Crystal record: Ba6Co2NiGe3 (Cm)

This crystal was built from Ba2NiGe (R3m) by replacing 66.7% of the Ni by Co in an ordered pattern.

We optimised the atoms and lattice with plane-wave PBEsol, keeping the symmetry. For comparison we relaxed it with the hybrid HSEsol, the machine-learned potential PET-OMat-S and r2SCAN.

Computing times, on virtual CPUs of a shared AMD EPYC server
Method | k-points | One run
PBEsol | 5×5×4 | 3.3 min on 2 CPUs
r2SCAN | 5×5×4 | 3.4 min on 4 CPUs
HSEsol | 5×5×4 | 5 min on 16 CPUs
PET-OMat-S | n/a | under 1 s on 1 CPU
PBEsol+DMFT (w2dynamics) | 6×6×4 | not given
One run is the wall time to compute the 12-atom cell from scratch, at fixed geometry with those k-points, plus any analysis of its bands, orbitals and charges, which differs between methods. DMFT's k-points and times are for primitive cells, which can have fewer atoms, and one run covers its bands and all the iterations of its loop.

HSEsol tends to make a metal's bands too wide and its moments too large, so a GGA is often nearer to measurement. HSEsol is HSE06's screened hybrid on PBEsol in place of PBE. The density of states is a broadened average over interpolated bands, and can be 20% or more from the value at the Fermi level itself. Bulk Ba6Co2NiGe3 was computed with parallel spins. At its relaxed geometry under PBEsol, one antiparallel start ends within 15 meV per magnetic atom, so the true order is left open.

Monoclinic, Cm (No. 8), with a = 7.318 Å, b = 12.682 Å, c = 9.056 Å, β = 105.8°
Co 4b (0.419, 0.1667, 0.757)
Ni 2a (0.919, 0, 0.757)
Ge 4b (0.088, 0.1686, 0.757), 2a (0.582, 0, 0.757)
Ba 4b (0.335, 0.3335, 0.000), 2a (0.334, 0, 0.000), 4b (0.170, 0.3334, 0.513), 2a (0.170, 0, 0.513)

Method | Formation energy (eV/atom) | Spin moment per atom (μB) | Volume per atom (Å³) | Density of states within 0.4 eV of E_F (states/eV per atom)
PBEsol | −0.291 | 0.13 | 33.69 | 1.00
HSEsol | n/a | 0.26 | n/a | 0.42
PET-OMat-S | −0.246 | n/a | 35.41 | n/a
r2SCAN | n/a | 0.22 | n/a | 0.61

It has no band gap in PBEsol. It has none in HSEsol either. The hybrid HSE06 in a DFT program has no result, as its electronic state failed the program's own checks. Dynamical mean-field theory (PBEsol+DMFT in w2dynamics; U = 7.3 eV and J = 0.88 eV on Co d; U = 8.5 eV and J = 0.93 eV on Ni d) describes the paramagnet at 600 K. Such results depend on U and J. The paramagnet is a Fermi liquid. It has a mass enhancement of 1.3 and no large unscreened d moment.

At 0 K, PBEsol finds no imaginary vibration at the zone centre, though PET-OMat-S finds almost no stiffness against one strain.